Relaxed structures: Li2ZrWO6

The amount of N in Li2ZrWO6 was varied, by putting it in place of one O atom (site 1 of 2) in cells of 20 and 10 atoms. In each cell the atoms and the lattice relaxed.

N substituting for O (site 1 of 2) in Li2ZrWO6 (R3), 8.33% N, spin-polarized, relaxed in PBE (VASP):
20
Lattice="5.2202 0 -0.0061 -2.6101 4.5567 0.0254 -2.6211 -1.4726 9.3882" pbc="T T T"
N -0.647 1.451 0.922
O 1.67 3.27 0.917
O -0.978 4.306 0.869
Li 2.53 1.52 1.67
Zr -0.03 3.095 2.375
O 3.288 0.201 3.287
O 1.071 1.662 3.315
O -1.755 2.872 3.383
Li -0.015 0.056 3.895
W 2.594 1.558 4.625
O 1.645 0.236 5.561
O -1.021 1.339 5.58
O -3.274 3.013 5.608
Li -0.025 3.03 6.35
Zr 0.013 0.038 7.025
O -1.751 -0.185 8.043
O 0.706 1.645 7.966
O -1.511 3.144 7.968
Li -2.61 1.606 8.542
W -0.012 3.075 9.312

N substituting for O (site 1 of 2) in Li2ZrWO6 (R3), 16.7% N, spin-polarized, relaxed in PBE (VASP):
10
Lattice="5.2196 -0.0016 0 -2.6112 4.591 0.044 0.0009 -3.0147 4.6754" pbc="T T T"
O 1.637 -0.286 0.832
O 1.672 3.288 0.93
N -0.64 1.447 0.957
Li 2.499 1.48 1.653
Zr 2.598 -1.468 2.35
O 3.326 0.195 3.226
O 1.105 1.666 3.292
O 0.87 -1.66 3.408
Li -0.012 0.125 3.859
W 2.601 1.571 4.633
